Monoclinic NaRbBi2Se4 from first principles

This crystal was built from CsRbBi2S4 (C2) by replacing Cs by Na, then replacing S by Se.

Method
Our DFT code relaxed the cell in r2SCAN, with our DFT code's soft PAW datasets, plane waves to 500 eV, Gaussian smearing of 0.02 eV. That geometry also served for the hybrid HSE06 (VASP). A copy was also relaxed with PBEsol (our DFT code).

Computing times, on virtual CPUs of a shared AMD EPYC server
Method | k-points | One run
r2SCAN (our DFT code) | 5×5×5 | 2.4 min on 1 CPU
PBEsol (our DFT code) | 5×5×5 | 92 s on 1 CPU
r2SCAN+D3(BJ)-ATM (our DFT code) | 5×5×5 | 87 s on 1 CPU
M06-HF (VASP) | 3×3×3 | not given
HSE06 (VASP) | 3×3×3 | not given
One run is the wall time to compute the 8-atom cell from scratch, at fixed geometry with those k-points, plus any analysis of its bands, orbitals and charges, which differs between methods.

Spin-orbit coupling is left out of the properties listed below, though the crystal holds Bi.

Structure
The crystal is monoclinic (C2). Its primitive cell in extended XYZ format, in Å:
8
Lattice="4.4855 -4.6678 -0.1502 4.4855 4.6678 -0.1502 -3.7948 0 6.4198" pbc="T T T"
Se 4.648 0.388 2.848
Se 0.528 0.388 3.271
Se 2.752 2.264 6.006
Se 2.424 2.264 0.114
Rb 2.588 -2.127 3.06
Na 4.485 -4.57 -0.15
Bi 4.485 0.546 -0.15
Bi 2.588 2.11 3.06

Properties
Method | Band gap (eV) | Formation energy (eV/atom) | Volume per atom (Å³) | Harmonic-mean electron mass (m_e)
r2SCAN | 1.52 | −0.798 | 32.94 | 0.396
HSE06 | 1.84 | n/a | n/a | n/a
PBEsol | 1.06 | −0.650 | 31.10 | 0.283

In r2SCAN the gap is indirect; the valence edge is mainly Se p; the conduction edge is mainly Bi p. M06-HF typically makes a semiconductor's gap 4.5 eV too wide. The hybrid M06-HF in the program VASP disagrees on the band gap, giving 6.58 eV. PBEsol+D3(BJ) in the program VASP disagrees on the harmonic-mean electron mass, giving 1.027 m_e.

Stability
At 0 K, r2SCAN finds no imaginary vibration at the zone centre, though the machine-learned potential SevenNet-0 finds it unstable, with imaginary vibration at the zone centre (down to 29i cm⁻¹).